Relaxed structures: MnFeCo2

In MnFeCo2, every Co atom was replaced by Ni or Pt. Each began in the structure of MnFeCo2, and the atoms and the lattice relaxed within its symmetry.

MnFePt2 (P2/m), held on the lattice of MnFeCo2, spin-polarized, relaxed in PBE (Quantum ESPRESSO):
{"group": "P2/m", "cell": {"a": 2.476, "b": 4.021, "c": 4.71, "beta": 99.3}, "sites": [["Fe", "1f", 0, 0.5, 0.5], ["Mn", "1e", 0.5, 0.5, 0], ["Pt", "2m", 0.2561, 0, 0.2498]]}
